Relaxed structures: InGaAsP

Biaxial strain was applied to InGaAsP in the (010) plane. Positive strain is tensile. Indices refer to the conventional cell of the ordered crystal (Cm). On the hexagonal axes of the simpler crystal in which As and P aren't told apart, (010) is of the type {11-20}. The atoms and the rest of the lattice relaxed, so that the only stress is the imposed one.

InGaAsP (Cm), relaxed in WC (SIESTA):
{"group": "Cm", "cell": {"a": 13.662, "b": 4.107, "c": 7.114, "beta": 100.01}, "sites": [["As", "2a", 0.0075, 0.5, 0.5045], ["As", "2a", 0.2413, 0.5, 0.2434], ["Ga", "2a", 0.0589, 0.5, 0.179], ["Ga", "2a", 0.0661, 0, 0.6959], ["In", "2a", 0.311, 0, 0.4446], ["In", "2a", 0.3158, 0.5, 0.9313], ["P", "2a", 0.0064, 0, 0.9997], ["P", "2a", 0.243, 0, 0.7516]]}

InGaAsP (Cm), -1% biaxial strain in the (010) plane, relaxed in PBEsol (VASP):
{"group": "Cm", "cell": {"a": 13.427, "b": 4.104, "c": 6.99, "beta": 100.0}, "sites": [["As", "2a", 0.0081, 0.5, 0.5054], ["As", "2a", 0.2413, 0.5, 0.2443], ["Ga", "2a", 0.0584, 0.5, 0.1782], ["Ga", "2a", 0.0658, 0, 0.6953], ["In", "2a", 0.3108, 0, 0.4435], ["In", "2a", 0.3157, 0.5, 0.9299], ["P", "2a", 0.007, 0, 0.0006], ["P", "2a", 0.243, 0, 0.7528]]}

InGaAsP (Cm), -1% biaxial strain in the (010) plane, relaxed in WC (SIESTA):
{"group": "Cm", "cell": {"a": 13.526, "b": 4.135, "c": 7.043, "beta": 100.01}, "sites": [["As", "2a", 0.008, 0.5, 0.5056], ["As", "2a", 0.2415, 0.5, 0.2441], ["Ga", "2a", 0.0584, 0.5, 0.1786], ["Ga", "2a", 0.0657, 0, 0.6955], ["In", "2a", 0.3107, 0, 0.4432], ["In", "2a", 0.3156, 0.5, 0.9296], ["P", "2a", 0.0068, 0, 0.0009], ["P", "2a", 0.2433, 0, 0.7525]]}

InGaAsP (Cm), -2% biaxial strain in the (010) plane, relaxed in PBEsol (VASP):
{"group": "Cm", "cell": {"a": 13.291, "b": 4.134, "c": 6.919, "beta": 100.0}, "sites": [["As", "2a", 0.0086, 0.5, 0.5072], ["As", "2a", 0.2416, 0.5, 0.2446], ["Ga", "2a", 0.0578, 0.5, 0.1782], ["Ga", "2a", 0.0654, 0, 0.6953], ["In", "2a", 0.3104, 0, 0.4413], ["In", "2a", 0.3154, 0.5, 0.9275], ["P", "2a", 0.0074, 0, 0.0024], ["P", "2a", 0.2434, 0, 0.7534]]}

InGaAsP (Cm), -2% biaxial strain in the (010) plane, relaxed in WC (SIESTA):
{"group": "Cm", "cell": {"a": 13.389, "b": 4.166, "c": 6.972, "beta": 100.01}, "sites": [["As", "2a", 0.0084, 0.5, 0.5074], ["As", "2a", 0.2418, 0.5, 0.2444], ["Ga", "2a", 0.0578, 0.5, 0.1785], ["Ga", "2a", 0.0653, 0, 0.6955], ["In", "2a", 0.3104, 0, 0.4411], ["In", "2a", 0.3154, 0.5, 0.9273], ["P", "2a", 0.0072, 0, 0.0027], ["P", "2a", 0.2436, 0, 0.7532]]}

InGaAsP (Cm), -3% biaxial strain in the (010) plane, relaxed in PBEsol (VASP):
{"group": "Cm", "cell": {"a": 13.155, "b": 4.168, "c": 6.848, "beta": 100.0}, "sites": [["As", "2a", 0.0091, 0.5, 0.5095], ["As", "2a", 0.2419, 0.5, 0.2447], ["Ga", "2a", 0.0572, 0.5, 0.1783], ["Ga", "2a", 0.065, 0, 0.6956], ["In", "2a", 0.31, 0, 0.4386], ["In", "2a", 0.3152, 0.5, 0.9247], ["P", "2a", 0.0079, 0, 0.0048], ["P", "2a", 0.2438, 0, 0.7539]]}

InGaAsP (Cm), -3% biaxial strain in the (010) plane, relaxed in WC (SIESTA):
{"group": "Cm", "cell": {"a": 13.252, "b": 4.199, "c": 6.9, "beta": 100.01}, "sites": [["As", "2a", 0.0089, 0.5, 0.5095], ["As", "2a", 0.2421, 0.5, 0.2446], ["Ga", "2a", 0.0572, 0.5, 0.1784], ["Ga", "2a", 0.0649, 0, 0.6955], ["In", "2a", 0.3099, 0, 0.4387], ["In", "2a", 0.3151, 0.5, 0.9246], ["P", "2a", 0.0077, 0, 0.0047], ["P", "2a", 0.244, 0, 0.7539]]}

InGaAsP (Cm), -3% biaxial strain in the (010) plane, other dimensions held, relaxed in PBEsol (VASP):
{"group": "Cm", "cell": {"a": 13.155, "b": 4.076, "c": 6.848, "beta": 100.0}, "sites": [["As", "2a", 0.0088, 0.5, 0.5075], ["As", "2a", 0.2412, 0.5, 0.2437], ["Ga", "2a", 0.0574, 0.5, 0.1784], ["Ga", "2a", 0.0651, 0, 0.6956], ["In", "2a", 0.3107, 0, 0.4413], ["In", "2a", 0.3159, 0.5, 0.9273], ["P", "2a", 0.0078, 0, 0.0031], ["P", "2a", 0.2431, 0, 0.7531]]}

InGaAsP (Cm), -3% biaxial strain in the (010) plane, other dimensions held, relaxed in WC (SIESTA):
{"group": "Cm", "cell": {"a": 13.252, "b": 4.107, "c": 6.9, "beta": 100.01}, "sites": [["As", "2a", 0.0086, 0.5, 0.5075], ["As", "2a", 0.2415, 0.5, 0.2437], ["Ga", "2a", 0.0574, 0.5, 0.1784], ["Ga", "2a", 0.0651, 0, 0.6956], ["In", "2a", 0.3106, 0, 0.4414], ["In", "2a", 0.3159, 0.5, 0.9272], ["P", "2a", 0.0076, 0, 0.0031], ["P", "2a", 0.2433, 0, 0.7531]]}
